Relaxed structures: Ti6AlSiC4

In Ti6AlSiC4, every Ti atom was replaced by Zr, Hf or Ta. Each began in the structure of Ti6AlSiC4, and the atoms and the lattice relaxed within its symmetry.

Hf6AlSiC4 (P-6m2), held on the lattice of Ti6AlSiC4, relaxed in PBE (VASP):
{"group": "P-6m2", "cell": {"a": 3.078, "c": 18.17}, "sites": [["Al", "1b", 0, 0, 0.5], ["C", "2h", "1/3", "2/3", 0.1729], ["C", "2i", "2/3", "1/3", 0.3193], ["Hf", "2g", 0, 0, 0.2457], ["Hf", "2h", "1/3", "2/3", 0.3846], ["Hf", "2i", "2/3", "1/3", 0.1068], ["Si", "1a", 0, 0, 0]]}
